Relaxed structures from a DFT study of W on Si's site in SiC (F-43m)

They can include metastable forms and reference structures, such as a clean host or a free molecule. Learned potentials proposed many of the starting structures, and made any amorphous part.

A periodic cell (C36Si35W, charge +2), relaxed in r2SCAN:
72
Lattice="0 -4.3567 8.7134 8.7134 0 4.3567 -4.3567 8.7134 0" pbc="T T T"
C 1.136 1.134 1.132
C -1.089 3.271 1.09
Si 2.219 -0.026 2.216
Si -0.027 2.215 2.215
Si -2.178 4.356 2.191
Si 0.003 6.522 2.177
C 1.092 -1.089 3.273
C -1.094 1.093 3.271
C 3.275 1.093 3.275
C 1.092 3.271 3.275
C -1.088 5.444 3.269
C 3.266 5.439 3.265
C 1.086 7.622 3.267
Si 2.144 6.498 4.328
Si 0.004 0.009 4.358
Si 4.356 -0.001 4.362
Si 2.179 2.181 4.363
Si 6.497 2.217 4.387
Si 0 4.357 4.354
Si 4.351 4.356 4.362
Si -2.165 6.537 4.359
C 3.27 -1.088 5.447
C 1.089 1.091 5.443
C 5.439 1.092 5.448
C -1.086 3.261 5.437
C 3.267 3.27 5.446
C -3.268 5.446 5.441
C 5.447 5.44 5.449
C 1.088 5.444 5.451
C 3.232 7.584 5.487
Si 4.36 -2.172 6.529
Si 0.029 -2.138 6.496
Si 2.185 0.011 6.528
Si 0.006 2.178 6.533
Si 4.347 2.186 6.541
Si -2.145 4.383 6.499
Si 2.18 4.353 6.535
Si 6.499 0.029 6.569
Si 4.386 6.499 6.575
C 1.093 -1.083 7.619
C 5.437 -1.095 7.628
C -1.082 1.082 7.62
C 3.268 1.088 7.624
C -3.226 3.224 7.588
C 1.088 3.268 7.621
C 5.444 3.266 7.626
C -1.086 5.447 7.619
C 3.264 5.439 7.633
W 0.003 -4.352 8.715
Si 6.534 -2.178 8.713
Si 2.217 -2.141 8.683
Si 0.007 0.001 8.715
Si 4.351 0.002 8.71
Si -2.14 2.139 8.743
Si 2.172 2.173 8.703
Si 6.528 2.185 8.717
Si 0.003 4.353 8.705
Si 4.359 4.351 8.713
C 5.438 -3.265 9.797
C 3.276 -1.085 9.805
C 7.62 -1.08 9.794
C 1.092 1.085 9.801
C 5.448 1.086 9.8
C -1.083 3.265 9.803
C 3.264 3.263 9.798
Si 4.357 -2.178 10.893
Si 2.174 -0.005 10.887
Si 6.535 0.002 10.893
Si 4.327 2.141 10.856
Si 2.142 4.328 10.854
C 7.583 -3.225 11.939
C 5.44 -1.081 11.979

A periodic cell (C36Si35W, atomic moments summing to 1.7 μB), relaxed in r2SCAN:
72
Lattice="0 -4.3567 8.7134 8.7134 0 4.3567 -4.3567 8.7134 0" pbc="T T T"
C -1.089 3.269 1.092
C 1.179 1.181 1.175
Si 2.209 0.005 2.209
Si 0.008 2.208 2.199
Si -2.176 4.357 2.184
Si 2.179 4.36 2.179
Si 0.001 6.532 2.179
C 1.094 -1.089 3.269
C -1.087 1.097 3.259
C 3.292 1.095 3.29
C 1.097 3.287 3.283
C -1.088 5.446 3.27
C 3.262 5.451 3.268
C 1.086 7.619 3.271
Si 0.003 0.013 4.345
Si 4.369 0.004 4.368
Si -2.174 2.178 4.353
Si 2.187 2.188 4.361
Si 6.512 2.207 4.356
Si 0.003 4.356 4.357
Si 4.348 4.372 4.36
Si -2.174 6.538 4.358
Si 2.147 6.511 4.363
C 3.272 -1.088 5.447
C 1.097 1.092 5.439
C -1.074 3.258 5.424
C -3.265 5.446 5.444
C 5.448 1.097 5.454
C 3.269 3.277 5.452
C 1.069 5.431 5.457
C 5.448 5.447 5.452
C 3.18 7.54 5.534
Si -0.002 -2.15 6.508
Si 4.35 -2.18 6.538
Si 2.182 0.005 6.531
Si 0.004 2.172 6.529
Si 4.355 2.186 6.538
Si -2.154 4.351 6.502
Si 2.174 4.356 6.542
Si 6.512 0.004 6.557
Si 4.355 6.508 6.57
C -3.179 3.174 7.534
C 1.101 -1.093 7.617
C 5.426 -1.095 7.629
C -1.064 1.061 7.618
C 3.266 1.094 7.622
C 1.082 3.263 7.624
C 5.447 3.268 7.629
C -1.101 5.442 7.619
C 3.262 5.423 7.651
Si 6.525 -2.178 8.713
Si 2.203 -2.15 8.716
Si 0.012 -0.017 8.712
Si 4.356 0.001 8.709
Si -2.145 2.14 8.71
Si 2.172 2.176 8.713
W -4.346 4.346 8.714
Si 4.356 4.347 8.728
Si -0.014 4.353 8.706
C 5.42 -3.266 9.786
C 3.282 -1.066 9.803
C 7.621 -1.07 9.774
C 1.087 1.085 9.802
C 5.45 1.076 9.778
C -1.094 3.259 9.802
C 3.263 3.258 9.807
Si 4.355 -2.168 10.892
Si 6.536 0.002 10.882
Si 4.356 2.146 10.861
Si 2.148 4.357 10.871
C 7.538 -3.181 11.898
C 5.429 -1.063 11.978

A periodic cell (C36Si35W, charge -2, atomic moments summing to 1.7 μB), relaxed in r2SCAN:
72
Lattice="0 -4.3567 8.7134 8.7134 0 4.3567 -4.3567 8.7134 0" pbc="T T T"
C -1.09 3.268 1.092
C 1.205 1.179 1.174
Si 2.213 0.004 2.198
Si 0.014 2.198 2.189
Si -2.179 4.356 2.184
Si -0.001 6.533 2.181
C 1.096 -1.09 3.265
C -1.084 1.095 3.257
C 3.29 1.097 3.293
C 1.099 3.284 3.278
C -1.089 5.443 3.268
C 3.259 5.455 3.273
C 1.075 7.62 3.27
Si 0.002 0.01 4.343
Si 4.364 0.005 4.371
Si -2.172 2.177 4.352
Si 2.186 2.187 4.359
Si 6.509 2.202 4.356
Si 0.002 4.353 4.352
Si 4.35 4.378 4.359
Si -2.177 6.533 4.357
Si 2.144 6.523 4.363
C 3.269 -1.092 5.448
C 1.095 1.089 5.437
C -1.075 3.258 5.422
C -3.268 5.442 5.448
C 5.44 1.099 5.455
C 3.267 3.279 5.451
C 1.07 5.426 5.45
C 5.45 5.449 5.454
C 3.156 7.545 5.53
Si -0.006 -2.164 6.522
Si 2.178 0.001 6.532
Si 6.511 0.007 6.55
Si 0.003 2.169 6.531
Si 4.351 2.184 6.54
Si -2.152 4.354 6.517
Si 2.173 4.357 6.542
Si 0.001 6.531 6.538
Si 4.352 6.519 6.56
C -3.149 3.17 7.539
C 1.099 -1.098 7.619
C 5.426 -1.09 7.635
C -1.063 1.06 7.621
C 3.262 1.09 7.622
C 1.084 3.259 7.622
C 5.444 3.266 7.631
C -1.087 5.444 7.615
C 3.263 5.428 7.646
Si 2.206 -2.165 8.713
Si 6.525 -2.178 8.711
Si 0.012 -0.014 8.71
Si 4.356 0.007 8.71
Si -2.143 2.15 8.709
Si 2.172 2.172 8.712
W -4.342 4.347 8.709
Si -0.01 4.358 8.698
Si 4.352 4.35 8.726
C 5.421 -3.264 9.78
C 3.281 -1.063 9.804
C 7.621 -1.074 9.779
C 1.087 1.083 9.804
C 5.451 1.08 9.78
C -1.079 3.259 9.801
C 3.259 3.258 9.812
Si 4.356 -2.169 10.893
Si 2.184 0.007 10.894
Si 6.536 0.007 10.887
Si 4.36 2.153 10.875
Si 2.143 4.36 10.88
C 7.51 -3.184 11.902
C 5.432 -1.056 11.979

A periodic cell (C36Si35W, charge -2, atomic moments summing to 2.3 μB), relaxed in r2SCAN:
72
Lattice="0 -4.3567 8.7134 8.7134 0 4.3567 -4.3567 8.7134 0" pbc="T T T"
W 0 -0.002 0.003
C -1.088 3.271 1.091
C 1.198 1.185 1.187
Si 2.205 0.002 2.197
Si 0.01 2.199 2.189
Si -2.176 4.355 2.179
Si 2.183 4.362 2.184
Si -0.001 6.534 2.18
C 1.096 -1.092 3.272
C -1.085 1.095 3.259
C 3.292 1.094 3.291
C 1.097 3.286 3.282
C -1.089 5.443 3.268
C 3.261 5.453 3.272
C 1.082 7.619 3.271
Si 0.001 0.01 4.343
Si 4.368 0.001 4.369
Si -2.174 2.174 4.352
Si 2.187 2.188 4.359
Si 6.52 2.204 4.355
Si 0 4.354 4.355
Si 4.348 4.373 4.361
Si -2.175 6.535 4.359
Si 2.157 6.523 4.365
C 3.272 -1.092 5.447
C 1.096 1.088 5.437
C -1.076 3.255 5.423
C -3.265 5.443 5.444
C 5.445 1.097 5.453
C 3.267 3.277 5.453
C 1.068 5.428 5.45
C 5.45 5.446 5.452
C 3.167 7.534 5.546
Si -0.008 -2.157 6.511
Si 2.182 0 6.53
Si 0.002 2.171 6.528
Si 4.353 2.185 6.538
Si -2.157 4.347 6.513
Si 2.175 4.358 6.541
Si -0.001 6.532 6.537
Si 6.518 0.001 6.552
Si 4.353 6.52 6.559
C -3.165 3.168 7.527
C 1.101 -1.096 7.616
C 5.423 -1.093 7.634
C -1.064 1.063 7.62
C 3.263 1.091 7.621
C 1.082 3.262 7.622
C 5.447 3.266 7.629
C -1.096 5.444 7.618
C 3.266 5.426 7.649
Si 2.203 -2.158 8.72
Si 6.527 -2.179 8.712
Si 0.011 -0.013 8.711
Si 4.353 0.003 8.712
Si -2.153 2.157 8.709
Si 2.174 2.177 8.711
Si 4.353 4.347 8.726
Si -0.015 4.355 8.704
C 5.419 -3.267 9.785
C 3.281 -1.065 9.807
C 7.618 -1.07 9.777
C 1.09 1.084 9.804
C 5.445 1.079 9.78
C -1.083 3.258 9.802
C 3.261 3.255 9.802
Si 4.355 -2.168 10.895
Si 6.535 0.006 10.886
Si 4.356 2.162 10.876
Si 2.158 4.356 10.877
C 7.522 -3.171 11.884
C 5.429 -1.06 11.98

A periodic cell (C36Si35W, charge -1, atomic moments summing to 2 μB), relaxed in r2SCAN:
72
Lattice="0 -4.3567 8.7134 8.7134 0 4.3567 -4.3567 8.7134 0" pbc="T T T"
C -1.09 3.27 1.092
C 1.194 1.178 1.173
Si 2.213 0.005 2.198
Si 0.011 2.201 2.191
Si -2.179 4.357 2.184
Si -0.001 6.531 2.18
C 1.096 -1.088 3.267
C -1.086 1.096 3.257
C 3.291 1.096 3.291
C 1.099 3.284 3.279
C -1.088 5.442 3.27
C 3.258 5.455 3.272
C 1.082 7.62 3.268
Si 0.002 0.011 4.344
Si 4.368 0.005 4.369
Si -2.175 2.175 4.353
Si 2.187 2.185 4.361
Si 6.512 2.206 4.356
Si 0.002 4.35 4.356
Si 4.348 4.378 4.361
Si -2.174 6.535 4.357
Si 2.144 6.517 4.366
W 4.357 8.705 4.357
C 3.271 -1.09 5.445
C 1.096 1.088 5.438
C -1.078 3.255 5.423
C -3.265 5.444 5.447
C 5.444 1.099 5.453
C 3.269 3.278 5.451
C 1.069 5.426 5.451
C 5.449 5.449 5.454
C 3.167 7.54 5.535
Si -0.003 -2.157 6.514
Si 2.182 0.002 6.53
Si 0.002 2.168 6.528
Si 4.353 2.183 6.539
Si -2.153 4.352 6.512
Si 2.173 4.356 6.541
Si 0.001 6.533 6.534
Si 6.511 0.006 6.553
Si 4.355 6.514 6.565
C -3.164 3.175 7.54
C 1.1 -1.095 7.618
C 5.426 -1.092 7.634
C -1.065 1.062 7.621
C 3.264 1.091 7.622
C 1.084 3.259 7.62
C 5.444 3.267 7.631
C -1.09 5.445 7.613
C 3.264 5.425 7.647
Si 2.206 -2.161 8.715
Si 6.527 -2.178 8.712
Si 0.012 -0.014 8.712
Si 4.355 0.003 8.711
Si -2.145 2.15 8.711
Si 2.172 2.173 8.714
Si 4.354 4.35 8.73
Si -0.011 4.357 8.699
C 5.419 -3.265 9.78
C 3.28 -1.066 9.805
C 7.621 -1.072 9.778
C 1.087 1.084 9.804
C 5.449 1.077 9.782
C -1.081 3.26 9.8
C 3.26 3.257 9.811
Si 4.357 -2.169 10.892
Si 2.181 0.006 10.893
Si 6.536 0.005 10.886
Si 4.358 2.15 10.87
Si 2.145 4.363 10.872
C 7.525 -3.178 11.899
C 5.429 -1.058 11.981

A periodic cell (C36Si35W, charge +1, atomic moments summing to 0.8 μB), relaxed in r2SCAN:
72
Lattice="0 -4.3567 8.7134 8.7134 0 4.3567 -4.3567 8.7134 0" pbc="T T T"
C -1.087 3.271 1.088
C 1.148 1.136 1.157
Si 2.219 -0.014 2.216
Si -0.009 2.211 2.203
Si -2.178 4.356 2.186
Si 2.176 4.353 2.178
Si 0.003 6.526 2.177
C 1.095 -1.089 3.273
C -1.09 1.098 3.269
C 3.287 1.092 3.286
C 1.096 3.275 3.28
C -1.088 5.445 3.268
C 3.268 5.443 3.27
C 1.086 7.62 3.268
Si 2.153 6.512 4.343
Si 0.003 0.01 4.353
Si 4.364 0.001 4.367
Si -2.18 2.185 4.357
Si 2.183 2.181 4.363
Si 6.516 2.204 4.369
Si 0.004 4.358 4.354
Si 4.353 4.357 4.36
Si -2.17 6.538 4.357
W 4.367 8.687 4.357
C 3.271 -1.089 5.447
C 1.091 1.089 5.443
C 5.445 1.097 5.45
C -1.077 3.264 5.429
C 3.268 3.273 5.449
C 5.445 5.445 5.447
C -3.269 5.45 5.439
C 1.087 5.446 5.453
C 3.205 7.585 5.525
Si 4.357 -2.172 6.535
Si 0.013 -2.147 6.508
Si 2.183 0.006 6.53
Si 0.005 2.178 6.529
Si 4.351 2.186 6.539
Si -2.145 4.379 6.493
Si 2.178 4.354 6.538
Si 6.498 0.025 6.574
Si 4.375 6.506 6.573
C -3.2 3.218 7.548
C 1.092 -1.087 7.621
C 5.429 -1.091 7.636
C -1.08 1.08 7.619
C 3.266 1.09 7.622
C 1.084 3.266 7.62
C 5.444 3.268 7.627
C -1.093 5.449 7.618
C 3.262 5.435 7.638
Si 2.198 -2.152 8.7
Si 6.528 -2.177 8.713
Si 0.007 -0.003 8.713
Si 4.348 0.001 8.713
Si -2.149 2.149 8.729
Si 2.172 2.173 8.705
Si -0.007 4.355 8.701
Si 4.356 4.352 8.717
C 5.426 -3.267 9.786
C 3.274 -1.084 9.806
C 7.62 -1.078 9.787
C 1.091 1.084 9.802
C 5.448 1.083 9.795
C -1.086 3.263 9.802
C 3.261 3.26 9.798
Si 4.357 -2.177 10.892
Si 6.536 0.001 10.889
Si 4.336 2.147 10.859
Si 2.14 4.34 10.856
C 7.571 -3.229 11.914
C 5.44 -1.081 11.978

A periodic cell (C72Si71W, charge +2), relaxed in r2SCAN:
144
Lattice="-8.7134 -6.535 6.535 -8.7134 -6.535 -6.535 8.7134 -6.535 6.535" pbc="T T T"
Si -6.494 -6.563 -4.316
C -7.623 -7.625 -3.263
C -5.439 -5.442 -3.259
Si -10.89 -8.714 -2.172
Si -6.53 -8.721 -2.168
Si -4.35 -6.54 -2.171
C -11.98 -9.802 -1.09
C -7.624 -9.804 -1.088
C -3.274 -9.794 -1.093
C -9.801 -7.625 -1.09
C -5.448 -7.622 -1.089
C -3.266 -5.447 -1.088
Si -10.891 -10.893 -0.001
Si -6.537 -10.893 0
Si -2.219 -10.851 0.029
Si -8.714 -8.716 -0.001
Si -4.364 -8.706 0.005
Si 0 -8.703 0
Si -6.538 -6.535 0
Si -2.176 -6.535 0
Si -4.363 -4.364 -0.005
Si 0 -4.367 0
Si -2.218 -2.219 -0.028
W 0.001 0.001 0
C -11.983 -11.981 1.089
C -7.623 -11.982 1.087
C -3.274 -11.979 1.091
C 1.132 -11.94 1.13
C -9.803 -9.804 1.087
C -5.447 -9.802 1.089
C -1.09 -9.798 1.09
C -7.626 -7.625 1.089
C -3.267 -7.624 1.088
C 1.088 -7.625 1.089
C -5.447 -5.448 1.089
C -1.088 -5.446 1.089
C -3.273 -3.275 1.092
C 1.091 -3.273 1.091
C -1.129 -1.129 1.129
Si -10.891 -13.071 2.176
Si -6.537 -13.069 2.176
Si -2.219 -13.042 2.218
Si -13.065 -10.892 2.177
Si -8.718 -10.901 2.168
Si -4.368 -10.884 2.185
Si -0.028 -10.851 2.22
Si -10.897 -8.721 2.167
Si -6.537 -8.714 2.171
Si -2.184 -8.703 2.185
Si 2.177 -8.707 2.179
Si -8.714 -6.535 2.168
Si -4.35 -6.531 2.171
Si 0 -6.536 2.181
Si -2.177 -4.364 2.179
Si 2.184 -4.368 2.186
Si 0.028 -2.22 2.22
C -11.98 -14.159 3.268
C -7.624 -14.157 3.265
C -3.274 -14.162 3.274
C -9.804 -11.982 3.266
C -5.447 -11.981 3.268
C -1.092 -11.979 3.272
C -11.982 -9.803 3.266
C -7.623 -9.81 3.26
C -3.269 -9.801 3.268
C 1.092 -9.795 3.275
C -9.805 -7.626 3.262
C -5.44 -7.628 3.259
C -1.09 -7.623 3.269
C 3.267 -7.624 3.267
C -3.267 -5.446 3.266
C 1.09 -5.448 3.269
C -1.092 -3.276 3.275
C 3.268 -3.268 3.268
Si -6.529 -15.237 4.348
Si -10.898 -10.903 4.349
Si -8.742 -8.754 4.316
Si 4.346 -8.72 4.35
Si -6.496 -6.508 4.316
Si -4.346 -4.35 4.349
Si -10.89 -15.241 4.356
Si -8.714 -13.07 4.354
Si -4.363 -13.065 4.363
Si -0.001 -13.069 4.366
Si -6.537 -10.899 4.355
Si -2.184 -10.884 4.367
Si 2.177 -10.891 4.364
Si -4.352 -8.713 4.357
Si -0.004 -8.704 4.366
Si -2.177 -6.535 4.358
Si 2.177 -6.536 4.358
Si 0.004 -4.367 4.366
Si 4.351 -4.357 4.357
C -7.622 -16.332 5.443
C -9.801 -14.159 5.446
C -5.447 -14.158 5.446
C -7.625 -11.981 5.445
C -3.267 -11.983 5.446
C 1.088 -11.981 5.445
C -9.804 -9.808 5.444
C -5.439 -9.811 5.441
C -1.09 -9.801 5.447
C 3.267 -9.803 5.446
C -7.583 -7.665 5.406
C -3.269 -7.624 5.446
C 1.091 -7.623 5.448
C 5.441 -7.626 5.444
C -5.441 -5.444 5.443
C -1.092 -5.448 5.447
C 3.269 -5.446 5.445
Si -6.494 -17.386 6.506
Si -4.35 -15.241 6.529
Si -6.538 -13.07 6.535
Si -2.176 -13.07 6.534
Si -4.35 -10.899 6.539
Si 0 -10.889 6.535
Si -2.177 -8.712 6.536
Si 2.177 -8.712 6.534
Si -4.347 -6.535 6.534
Si 0 -6.535 6.535
Si 4.346 -6.535 6.535
Si -6.494 -8.755 6.563
C -5.439 -16.33 7.627
C -3.266 -14.158 7.623
C -5.447 -11.982 7.623
C -1.088 -11.98 7.624
C -3.267 -9.803 7.624
C 1.09 -9.801 7.623
C -5.441 -7.626 7.626
C -1.092 -7.622 7.622
C 3.269 -7.624 7.624
Si -4.363 -13.075 8.706
Si -2.177 -10.891 8.706
Si 2.183 -10.885 8.703
Si -4.346 -8.72 8.72
Si 0.004 -8.704 8.703
Si 4.352 -8.713 8.712
C -3.274 -11.978 9.794
C 1.09 -11.98 9.798
C -1.092 -9.794 9.794
C 3.268 -9.802 9.801
Si 0.028 -10.849 10.85
Si -2.219 -13.098 10.851
C -1.131 -11.94 11.94

A periodic cell (C72Si71W, atomic moments summing to 1.7 μB), relaxed in r2SCAN:
144
Lattice="-8.7134 -6.535 6.535 -8.7134 -6.535 -6.535 8.7134 -6.535 6.535" pbc="T T T"
Si -6.51 -6.532 -4.329
C -7.625 -7.625 -3.266
C -5.427 -5.441 -3.247
Si -10.893 -8.718 -2.171
Si -6.536 -8.714 -2.176
Si -8.713 -6.536 -2.178
Si -4.349 -6.534 -2.17
C -11.983 -9.805 -1.086
C -7.624 -9.806 -1.087
C -3.287 -9.782 -1.096
C -9.8 -7.627 -1.088
C -5.452 -7.619 -1.089
C -3.263 -5.447 -1.084
Si -10.894 -10.895 0.001
Si -6.533 -10.894 -0.001
Si -2.204 -10.865 -0.004
Si -8.714 -8.718 0.001
Si -4.365 -8.704 -0.002
Si -0.001 -8.713 0
Si -6.541 -6.536 -0.001
Si -2.174 -6.535 -0.001
Si -4.365 -4.367 0.001
Si -2.205 -2.207 0.002
W -0.001 -0.002 -0.001
C -11.984 -11.983 1.089
C -7.622 -11.988 1.083
C -3.267 -11.982 1.088
C -9.803 -9.807 1.088
C -5.444 -9.804 1.086
C -1.09 -9.8 1.089
C -7.626 -7.627 1.088
C -3.263 -7.623 1.082
C 1.086 -7.624 1.091
C -5.452 -5.452 1.088
C -1.087 -5.447 1.09
C -3.287 -3.289 1.095
C 1.088 -3.271 1.089
C 1.171 -11.897 1.172
C -1.173 -1.174 1.173
Si -10.893 -13.071 2.176
Si -6.533 -13.072 2.176
Si -2.206 -13.075 2.207
Si -13.065 -10.889 2.181
Si -8.712 -10.904 2.168
Si -4.357 -10.893 2.177
Si 0.002 -10.864 2.205
Si -10.891 -8.715 2.175
Si -6.534 -8.718 2.172
Si -2.179 -8.71 2.178
Si 2.179 -8.708 2.182
Si -8.714 -6.537 2.177
Si -4.349 -6.537 2.168
Si -0.001 -6.535 2.182
Si -2.18 -4.364 2.182
Si 2.177 -4.361 2.178
Si -0.004 -2.207 2.206
C -7.621 -9.825 3.247
C -5.427 -7.63 3.246
C -11.983 -14.158 3.265
C -7.624 -14.16 3.263
C -3.287 -14.166 3.289
C -9.803 -11.985 3.264
C -5.444 -11.985 3.266
C -1.089 -11.982 3.27
C -11.978 -9.802 3.27
C -3.264 -9.806 3.265
C 1.091 -9.782 3.288
C -9.803 -7.626 3.265
C -1.091 -7.622 3.27
C 3.268 -7.622 3.269
C -3.27 -5.449 3.268
C 1.089 -5.448 3.271
C -1.093 -3.289 3.288
C 3.263 -3.266 3.265
Si -8.71 -8.742 4.328
Si -6.509 -6.539 4.328
Si -10.893 -15.243 4.352
Si -6.536 -15.247 4.356
Si -8.713 -13.072 4.353
Si -4.365 -13.074 4.367
Si -10.891 -10.896 4.355
Si -6.534 -10.9 4.353
Si -2.179 -10.892 4.36
Si 2.18 -10.888 4.362
Si -4.353 -8.718 4.352
Si 0 -8.703 4.367
Si 4.356 -8.714 4.356
Si -2.181 -6.536 4.358
Si 2.179 -6.534 4.358
Si -4.356 -4.357 4.357
Si -0.002 -4.367 4.368
Si 4.351 -4.354 4.352
C -7.626 -16.336 5.445
C -9.8 -14.16 5.444
C -7.626 -11.984 5.444
C -3.263 -11.988 5.447
C 1.087 -11.979 5.445
C -9.802 -9.807 5.445
C -5.427 -9.825 5.441
C -1.091 -9.8 5.446
C 3.269 -9.801 5.448
C -7.542 -7.709 5.361
C -3.272 -7.625 5.445
C 5.446 -7.625 5.445
C -5.446 -5.446 5.446
C 3.27 -5.446 5.445
C -5.451 -14.161 5.452
C 1.09 -7.619 5.451
C -1.091 -5.452 5.451
Si -6.51 -17.399 6.538
Si -4.348 -15.241 6.537
Si -6.54 -13.072 6.535
Si -2.173 -13.071 6.535
Si -8.713 -10.895 6.534
Si -4.35 -10.903 6.534
Si -0.001 -10.889 6.534
Si -6.51 -8.742 6.531
Si -2.181 -8.712 6.533
Si 2.179 -8.712 6.535
Si -4.359 -6.536 6.535
Si -0.001 -6.536 6.535
Si 4.358 -6.536 6.534
C -5.427 -16.317 7.63
C -3.262 -14.155 7.624
C -5.452 -11.983 7.619
C -1.087 -11.98 7.624
C -3.271 -9.802 7.62
C 1.089 -9.801 7.621
C -5.447 -7.625 7.624
C -1.091 -7.62 7.618
C 3.27 -7.625 7.623
Si -4.365 -13.07 8.704
Si -2.181 -10.889 8.706
Si 2.177 -10.892 8.71
Si -4.357 -8.714 8.713
Si -0.001 -8.704 8.702
Si 4.351 -8.718 8.717
C -3.287 -11.976 9.781
C 1.088 -11.982 9.8
C -1.093 -9.783 9.781
C 3.263 -9.806 9.804
Si -2.205 -13.067 10.863
Si -0.005 -10.865 10.864
C -1.172 -11.898 11.897

A periodic cell (C72Si71W, charge +1, atomic moments summing to 0.9 μB), relaxed in r2SCAN:
144
Lattice="-8.7134 -6.535 6.535 -8.7134 -6.535 -6.535 8.7134 -6.535 6.535" pbc="T T T"
C -9.876 -7.662 -5.372
Si -8.703 -8.739 -4.326
Si -6.491 -6.553 -4.313
C -9.805 -9.808 -3.257
C -7.621 -7.628 -3.259
C -5.425 -5.446 -3.248
Si -8.711 -10.896 -2.17
Si -10.893 -8.709 -2.171
Si -6.531 -8.721 -2.168
Si -8.714 -6.534 -2.17
Si -4.345 -6.54 -2.167
C -11.979 -9.801 -1.092
C -7.623 -9.804 -1.084
C -3.277 -9.796 -1.093
C -9.802 -7.622 -1.088
C -5.445 -7.624 -1.087
C -3.261 -5.446 -1.086
Si -4.362 -13.069 0
Si -10.893 -10.893 -0.003
Si -6.535 -10.893 0.003
Si -2.206 -10.866 0.011
Si -8.714 -8.715 0
Si -4.361 -8.709 0.004
Si 0 -8.71 -0.001
Si -6.536 -6.535 -0.001
Si -2.172 -6.535 -0.001
Si -4.361 -4.361 -0.005
Si 0 -4.361 0
Si -2.208 -2.204 -0.012
C -5.446 -14.157 1.088
C -11.98 -11.983 1.088
C -7.625 -11.983 1.088
C -3.275 -11.975 1.094
C -9.804 -9.806 1.085
C -5.447 -9.801 1.091
C -1.088 -9.803 1.088
C -7.625 -7.624 1.088
C -3.261 -7.623 1.084
C 1.085 -7.625 1.089
C -5.446 -5.445 1.084
C -1.087 -5.445 1.089
C -3.277 -3.273 1.092
C 1.087 -3.265 1.089
C 1.162 -11.943 1.163
Si -4.362 -15.243 2.18
Si -10.89 -13.071 2.177
Si -6.535 -13.069 2.178
Si -2.222 -13.051 2.224
Si -13.065 -10.896 2.178
Si -8.716 -10.898 2.17
Si -4.366 -10.884 2.186
Si -0.009 -10.865 2.207
Si -10.897 -8.721 2.167
Si -6.534 -8.71 2.172
Si -2.181 -8.707 2.182
Si 2.176 -8.711 2.177
Si -8.714 -6.536 2.17
Si -4.346 -6.531 2.165
Si 0 -6.534 2.18
Si -2.177 -4.358 2.178
Si 2.18 -4.362 2.184
C -5.426 -7.623 3.246
C -11.976 -14.161 3.27
C -7.624 -14.159 3.265
C -3.288 -14.158 3.288
C -9.802 -11.983 3.266
C -5.45 -11.979 3.271
C -1.092 -11.975 3.277
C -11.982 -9.805 3.266
C -7.622 -9.81 3.257
C -3.267 -9.8 3.269
C 1.092 -9.795 3.279
C -9.806 -7.63 3.258
C -1.09 -7.622 3.268
C 3.262 -7.625 3.265
C -3.264 -5.444 3.263
C 1.088 -5.446 3.27
C 3.268 -3.269 3.27
Si -8.723 -8.74 4.326
Si 4.348 -8.72 4.348
Si -6.492 -6.517 4.311
Si -4.348 -4.349 4.349
Si -10.889 -15.247 4.356
Si -6.533 -15.243 4.352
Si -8.713 -13.071 4.354
Si -4.368 -13.066 4.37
Si -10.893 -10.897 4.351
Si -6.537 -10.894 4.357
Si -2.183 -10.884 4.367
Si 2.18 -10.894 4.362
Si -4.352 -8.709 4.355
Si -0.003 -8.706 4.364
Si -2.178 -6.533 4.357
Si 2.177 -6.535 4.358
Si 4.351 -4.361 4.356
C -7.626 -16.34 5.445
C -9.799 -14.161 5.445
C -7.627 -11.98 5.445
C 1.089 -11.98 5.446
C -9.801 -9.801 5.447
C -5.437 -9.808 5.443
C -1.091 -9.799 5.449
C 3.266 -9.803 5.444
C -7.552 -7.662 5.371
C -3.268 -7.622 5.446
C 1.088 -7.621 5.447
C 5.437 -7.629 5.442
C -5.438 -5.441 5.44
C -1.089 -5.447 5.447
C 3.267 -5.447 5.448
C -5.454 -14.159 5.45
C -3.269 -11.98 5.45
Si -6.507 -17.402 6.523
Si -4.353 -15.245 6.53
Si -6.541 -13.07 6.536
Si -2.179 -13.07 6.536
Si -4.354 -10.896 6.54
Si -0.001 -10.889 6.534
Si -6.507 -8.738 6.547
Si -2.179 -8.711 6.537
Si 2.179 -8.71 6.532
Si -4.351 -6.534 6.534
Si 0 -6.534 6.535
W 8.712 -6.535 6.535
C -5.437 -16.332 7.627
C -3.269 -14.159 7.621
C -5.454 -11.981 7.621
C -1.088 -11.981 7.623
C -3.266 -9.803 7.625
C 1.09 -9.799 7.618
C -5.438 -7.628 7.627
C -1.089 -7.622 7.622
Si -4.369 -13.075 8.701
Si -2.181 -10.895 8.707
Si 2.183 -10.884 8.702
Si -4.349 -8.721 8.721
Si 0.002 -8.708 8.704
C -3.288 -11.982 9.782
C 1.092 -11.977 9.792
C -1.092 -9.796 9.79
C 3.268 -9.801 9.799
Si -2.222 -13.089 10.847
Si 0.009 -10.867 10.861
C -1.163 -11.943 11.906
